Crystal record: Ta3FeNi (Cmme)

Ta3FeNi was derived from Ta3Ni2 (I4/mmm) by making a 2 + 2 superlattice of Ni and Fe (110) planes.

PBEsol: plane-wave DFT, gave the structure
HSE06: hybrid DFT, at the PBEsol geometry
PET-OMat-S: machine-learned potential, relaxed for itself

Computing times, on virtual CPUs of a shared AMD EPYC server
Method | k-points | One run
PBEsol | 7×7×4 | 3.1 min on 2 CPUs
r2SCAN | 7×7×4 | 1.7 min on 4 CPUs
HSE06 | 7×7×4 | 3.2 min on 16 CPUs
PET-OMat-S | n/a | under 1 s on 1 CPU
PBEsol+DMFT (w2dynamics) | 8×8×4 | not given
One run is the wall time to compute the 20-atom cell from scratch, at fixed geometry with those k-points, plus any analysis of its bands, orbitals and charges, which differs between methods. DMFT's k-points and times are for primitive cells, which can have fewer atoms, and one run covers its bands and all the iterations of its loop.

HSE06 tends to make a metal's bands too wide and its moments too large, so a GGA is often nearer to measurement. The spins were started parallel, and another order may lie lower.

Formation energy (eV/atom): PBEsol gives −0.086, PET-OMat-S gives −0.084
Spin moment per atom (μB): PBEsol gives 0.29, HSE06 gives 0.35
Volume per atom (Å³): PBEsol gives 14.88, PET-OMat-S gives 15.42
Bulk modulus (GPa): PET-OMat-S gives 185

It has no band gap in PBEsol, and the states at the Fermi level are mainly Ta d and Fe d. It has none in HSE06 either. Dynamical mean-field theory (PBEsol+DMFT in w2dynamics; U = 6.6 eV and J = 0.82 eV on Fe d; U = 8.5 eV and J = 0.93 eV on Ni d) describes the paramagnet at 600 K. Such results depend on U and J. The paramagnet is a metal whose quasiparticles are damped, so its mass enhancement is rough. It has a mass enhancement of 2.1 and unscreened d moments of up to 1.1 μB.

At 0 K, PET-OMat-S finds no imaginary vibration in a supercell of 40 atoms.

The crystal is orthorhombic (Cmme). Its primitive cell in fractional coordinates:
a, b, c = 4.412, 7.934, 8.851 Å; α, β, γ = 90°, 90°, 106.15°
Fe 0.2057 0.4114 0.0066
Fe 0.7057 0.4114 0.2434
Fe 0.7943 0.5886 0.0066
Fe 0.2943 0.5886 0.2434
Ni 0.2065 0.413 0.4976
Ni 0.7065 0.413 0.7524
Ni 0.7935 0.587 0.4976
Ni 0.2935 0.587 0.7524
Ta 0 0 0.9954
Ta 0 0 0.5058
Ta 0.5 0 0.2546
Ta 0.5 0 0.7442
Ta 0.386 0.772 0
Ta 0.3787 0.7574 0.4985
Ta 0.886 0.772 0.25
Ta 0.8787 0.7574 0.7515
Ta 0.614 0.228 0
Ta 0.6213 0.2426 0.4985
Ta 0.114 0.228 0.25
Ta 0.1213 0.2426 0.7515